Relaxed structures: CdHgZn2S4

One point defect at a time was put into CdHgZn2S4: Cd vacancy; Hg vacancy; S-on-Hg antisite. The perfect cell has 32 atoms. Its lattice was held, and the atoms relaxed.

A neutral Cd vacancy in CdHgZn2S4 (R3m), 32-atom cell, spin-polarized, relaxed in PBEsol (VASP):
{"group": "R3m", "cell": {"a": 7.898, "c": 39.211}, "sites": [["Cd", "9b", 0.1723, 0.3446, 0.0822], ["Hg", "3a", 0, 0, 0.2539], ["Hg", "9b", 0.1675, 0.335, 0.5851], ["S", "3a", 0, 0, 0.0593], ["S", "3a", 0, 0, 0.3176], ["S", "3a", 0, 0, 0.5578], ["S", "3a", 0, 0, 0.8132], ["S", "9b", 0.0004, 0.5002, 0.3157], ["S", "9b", 0.0006, 0.5003, 0.8142], ["S", "9b", 0.1683, 0.3365, 0.8912], ["S", "9b", 0.1813, 0.3626, 0.3942], ["Zn", "3a", 0, 0, 0.0005], ["Zn", "3a", 0, 0, 0.4978], ["Zn", "9b", 0.0097, 0.5048, 0.4974], ["Zn", "9b", 0.1678, 0.3356, 0.3363]]}

A neutral Hg vacancy in CdHgZn2S4 (R3m), 32-atom cell, relaxed in PBEsol (VASP):
{"group": "R3m", "cell": {"a": 7.898, "c": 39.211}, "sites": [["Cd", "3a", 0, 0, 0.7524], ["Cd", "9b", 0.1672, 0.3345, 0.0841], ["Hg", "9b", 0.1753, 0.3505, 0.5824], ["S", "3a", 0, 0, 0.0585], ["S", "3a", 0, 0, 0.3127], ["S", "3a", 0, 0, 0.5591], ["S", "3a", 0, 0, 0.8173], ["S", "9b", 0.0005, 0.5002, 0.8154], ["S", "9b", 0.0005, 0.5003, 0.3145], ["S", "9b", 0.1679, 0.3358, 0.3919], ["S", "9b", 0.1839, 0.3679, 0.8942], ["Zn", "3a", 0, 0, 0.4998], ["Zn", "3a", 0, 0, 0.9988], ["Zn", "9b", 0.0122, 0.5061, 0.9984], ["Zn", "9b", 0.1675, 0.3349, 0.8356]]}

A neutral S-on-Hg antisite in CdHgZn2S4 (R3m), 32-atom cell, relaxed in PBEsol (VASP):
32
Lattice="7.8979 0 0 3.949 -6.8398 0 -3.949 2.2799 -13.0702" pbc="T T T"
Zn 0.02 -4.491 -13.039
Zn 1.91 -0.949 -13.001
S -0.039 0.196 -12.485
S 1.99 -3.304 -12.4
S 5.962 -3.279 -12.381
S 3.931 0.099 -12.315
Hg 2.339 -3.972 -10.058
Hg 6.044 -2.958 -9.906
S 0.648 -0.725 -9.884
Hg 3.988 0.158 -9.749
S 1.691 0.811 -8.92
S 3.928 -2.332 -8.84
S 0.341 -2.495 -8.709
S -1.791 0.852 -8.742
Zn 9.698 -5.643 -6.529
Zn 3.895 -2.333 -6.528
Zn 1.73 1.017 -6.514
Zn 7.747 -2.231 -6.426
S 7.668 -4.576 -5.942
S 3.81 -4.582 -5.783
S 1.892 -1.205 -5.78
S 5.801 -1.116 -5.793
Cd 7.8 -4.467 -3.42
Cd 3.89 -4.495 -3.252
Cd 5.895 -1.114 -3.268
Cd 1.968 -1.075 -3.248
S 3.946 0.128 -2.375
S 1.871 -3.377 -2.342
S 5.883 -3.383 -2.278
S -0.031 0.051 -2.285
Zn 7.914 -6.714 -0.062
Zn 1.988 -3.239 -0.02
